Relaxed structures: HfSi2

In HfSi2, one Hf atom in 10 was replaced by Sc or Nb. All runs used one cell of 30 atoms, in which the atoms and the lattice relaxed.

HfSi2 (C2/c), relaxed in HSE03:
{"group": "C2/c", "cell": {"a": 3.669, "b": 14.589, "c": 3.639, "beta": 90.01}, "sites": [["Hf", "4e", 0, 0.1058, 0.25], ["Si", "4e", 0, 0.2504, 0.75], ["Si", "4e", 0, 0.446, 0.25]]}

Sc substituting for Hf in HfSi2 (C2/c), 1 in 10, relaxed in r2SCAN:
30
Lattice="3.6636 0 -7.2682 7.3282 0 3.6347 -1.8318 -7.3187 3.6341" pbc="T T T"
Hf 3.661 -1.55 -4.541
Hf 1.832 -5.771 -2.721
Sc 5.496 -5.788 -2.725
Si 3.667 -3.668 -2.722
Si 7.324 -3.668 -2.729
Si 1.825 -0.78 -2.724
Si 5.496 -0.774 -2.725
Si 9.166 -0.78 -2.727
Si 3.666 -6.541 -0.907
Si 7.329 -6.543 -0.907
Si 5.497 -3.655 -0.911
Si 9.16 -3.651 -0.908
Si 1.831 -3.649 -0.909
Hf 3.664 -1.547 -0.912
Hf 7.33 -1.55 -0.91
Hf 1.829 -5.771 0.912
Hf 5.499 -5.771 0.906
Si -0.001 -3.664 0.908
Si 3.664 -3.66 0.909
Si 7.329 -3.664 0.91
Si 1.83 -0.766 0.91
Si 5.499 -0.766 0.908
Si -0.001 -6.543 2.725
Si 3.662 -6.541 2.724
Si 7.328 -6.549 2.726
Si 1.831 -3.655 2.729
Si 5.497 -3.649 2.726
Hf 7.328 -1.553 2.726
Hf 3.664 -1.547 2.73
Hf 5.496 -5.771 4.539

Sc substituting for Hf in HfSi2 (C2/c), 1 in 10, relaxed in PBEsol:
30
Lattice="3.6564 0 -7.2544 7.3142 0 3.6278 -1.8282 -7.1896 3.6272" pbc="T T T"
Hf 3.655 -1.509 -4.532
Hf 1.828 -5.685 -2.717
Sc 5.485 -5.704 -2.72
Si 3.662 -3.608 -2.717
Si 7.308 -3.608 -2.723
Si 1.823 -0.796 -2.718
Si 5.485 -0.785 -2.72
Si 9.147 -0.796 -2.722
Si 3.663 -6.388 -0.909
Si 7.31 -6.391 -0.908
Si 1.827 -3.585 -0.908
Si 5.486 -3.596 -0.911
Si 9.142 -3.587 -0.906
Hf 3.658 -1.506 -0.911
Hf 7.315 -1.509 -0.908
Hf 1.827 -5.684 0.907
Hf 5.487 -5.684 0.907
Si 0 -3.6 0.906
Si 3.657 -3.597 0.907
Si 7.314 -3.6 0.908
Si 1.828 -0.781 0.908
Si 5.486 -0.781 0.906
Si 0.004 -6.391 2.723
Si 3.651 -6.388 2.723
Si 7.314 -6.403 2.721
Si 1.828 -3.596 2.725
Si 5.487 -3.585 2.722
Hf 3.657 -1.506 2.725
Hf 7.314 -1.51 2.721
Hf 5.486 -5.685 4.532

Sc substituting for Hf in HfSi2 (C2/c), 1 in 10, relaxed in HSE06:
30
Lattice="3.6715 0 -7.2596 7.343 0 3.6297 -1.8358 -7.3087 3.6298" pbc="T T T"
Hf 3.67 -1.548 -4.535
Hf 1.835 -5.764 -2.718
Sc 5.507 -5.783 -2.722
Si 3.677 -3.668 -2.719
Si 7.337 -3.668 -2.726
Si 1.829 -0.789 -2.72
Si 5.507 -0.78 -2.722
Si 9.185 -0.789 -2.724
Si 3.675 -6.519 -0.907
Si 7.341 -6.522 -0.908
Si 5.508 -3.651 -0.912
Si 1.834 -3.643 -0.908
Si 9.179 -3.644 -0.908
Hf 3.672 -1.545 -0.912
Hf 7.345 -1.548 -0.909
Hf 1.833 -5.763 0.91
Hf 5.51 -5.763 0.905
Si -0.001 -3.66 0.906
Si 3.671 -3.656 0.907
Si 7.344 -3.66 0.909
Si 1.835 -0.772 0.909
Si 5.508 -0.772 0.906
Si 0.002 -6.522 2.723
Si 3.668 -6.519 2.722
Si 7.343 -6.531 2.722
Si 1.835 -3.651 2.727
Si 5.509 -3.643 2.723
Hf 3.671 -1.545 2.727
Hf 7.343 -1.55 2.722
Hf 5.508 -5.764 4.533

Nb substituting for Hf in HfSi2 (C2/c), 1 in 10, relaxed in r2SCAN:
30
Lattice="3.6436 0 -7.2703 7.2942 0 3.6387 -1.8218 -7.2659 3.6351" pbc="T T T"
Hf 3.65 -1.54 -4.545
Hf 1.821 -5.737 -2.739
Nb 5.469 -5.68 -2.725
Si 3.649 -3.644 -2.731
Si 7.289 -3.644 -2.719
Si 1.829 -0.768 -2.723
Si 5.469 -0.755 -2.725
Si 9.108 -0.768 -2.727
Si 3.672 -6.474 -0.93
Si 7.263 -6.476 -0.921
Si 1.825 -3.635 -0.909
Si 5.47 -3.646 -0.914
Si 9.116 -3.63 -0.905
Hf 3.649 -1.547 -0.908
Hf 7.287 -1.54 -0.905
Hf 1.833 -5.736 0.9
Hf 5.46 -5.736 0.921
Si 0.004 -3.645 0.912
Si 3.647 -3.644 0.91
Si 7.29 -3.645 0.909
Si 1.838 -0.78 0.906
Si 5.456 -0.78 0.915
Si 0.031 -6.476 2.741
Si 7.294 -6.488 2.73
Si 1.824 -3.646 2.735
Si 5.469 -3.635 2.73
Hf 3.644 -1.547 2.729
Hf 7.294 -1.535 2.73
Si 3.621 -6.474 2.75
Hf 5.473 -5.737 4.559

Nb substituting for Hf in HfSi2 (C2/c), 1 in 10, relaxed in PBEsol:
30
Lattice="3.6379 0 -7.2607 7.2811 0 3.6331 -1.8189 -7.1464 3.6303" pbc="T T T"
Hf 3.645 -1.5 -4.539
Hf 1.818 -5.656 -2.735
Nb 5.459 -5.606 -2.722
Si 3.644 -3.583 -2.727
Si 7.274 -3.583 -2.716
Si 1.826 -0.785 -2.721
Si 5.459 -0.772 -2.722
Si 9.093 -0.785 -2.722
Si 3.664 -6.341 -0.929
Si 7.251 -6.344 -0.919
Si 1.822 -3.575 -0.909
Si 5.459 -3.586 -0.913
Si 9.1 -3.569 -0.905
Hf 3.643 -1.504 -0.907
Hf 7.273 -1.5 -0.904
Hf 1.83 -5.655 0.899
Hf 5.45 -5.655 0.918
Si 0.004 -3.582 0.91
Si 3.64 -3.582 0.909
Si 7.277 -3.582 0.907
Si 1.833 -0.798 0.905
Si 5.448 -0.798 0.913
Si 7.281 -6.352 2.725
Si 0.029 -6.344 2.737
Si 3.617 -6.341 2.746
Si 1.822 -3.586 2.73
Si 5.459 -3.575 2.726
Hf 3.637 -1.504 2.725
Hf 7.281 -1.494 2.725
Hf 5.463 -5.656 4.552

Nb substituting for Hf in HfSi2 (C2/c), 1 in 10, relaxed in HSE06:
30
Lattice="3.6493 0 -7.2599 7.3086 0 3.635 -1.8246 -7.2564 3.6299" pbc="T T T"
Hf 3.657 -1.539 -4.538
Hf 1.823 -5.73 -2.736
Nb 5.478 -5.669 -2.72
Si 3.657 -3.643 -2.727
Si 7.3 -3.643 -2.713
Si 1.833 -0.777 -2.718
Si 5.478 -0.761 -2.72
Si 9.123 -0.777 -2.722
Si 3.683 -6.452 -0.931
Si 7.271 -6.454 -0.921
Si 1.829 -3.629 -0.908
Si 5.48 -3.645 -0.914
Si 9.133 -3.624 -0.903
Hf 3.657 -1.546 -0.906
Hf 7.3 -1.539 -0.902
Hf 1.838 -5.729 0.897
Hf 5.469 -5.729 0.922
Si 0.005 -3.642 0.911
Si 3.654 -3.641 0.91
Si 7.303 -3.642 0.909
Si 1.844 -0.789 0.904
Si 5.464 -0.789 0.915
Si 0.036 -6.454 2.74
Si 7.308 -6.47 2.727
Si 1.828 -3.645 2.733
Si 5.479 -3.629 2.728
Hf 3.651 -1.546 2.726
Hf 7.308 -1.534 2.727
Si 3.625 -6.452 2.751
Hf 5.485 -5.73 4.556

Nb substituting for Hf in HfSi2 (C2/c), 1 in 10, relaxed in HSE03:
30
Lattice="3.6534 0 -7.2662 7.3158 0 3.6376 -1.8267 -7.2587 3.6331" pbc="T T T"
Hf 3.661 -1.538 -4.542
Hf 1.825 -5.733 -2.739
Nb 5.484 -5.673 -2.723
Si 3.661 -3.645 -2.73
Si 7.307 -3.645 -2.716
Si 1.835 -0.777 -2.72
Si 5.484 -0.762 -2.723
Si 9.133 -0.777 -2.725
Si 3.686 -6.453 -0.932
Si 7.279 -6.456 -0.922
Si 1.831 -3.63 -0.909
Si 5.485 -3.646 -0.915
Si 9.142 -3.625 -0.904
Hf 3.66 -1.545 -0.907
Hf 7.307 -1.538 -0.903
Hf 1.84 -5.731 0.898
Hf 5.475 -5.731 0.923
Si 0.005 -3.643 0.911
Si 3.657 -3.642 0.91
Si 7.31 -3.643 0.909
Si 1.845 -0.789 0.905
Si 5.47 -0.789 0.915
Si 0.036 -6.456 2.742
Si 7.315 -6.472 2.729
Si 1.83 -3.646 2.736
Si 5.484 -3.63 2.73
Hf 3.655 -1.545 2.728
Hf 7.315 -1.533 2.729
Si 3.629 -6.453 2.753
Hf 5.49 -5.733 4.559
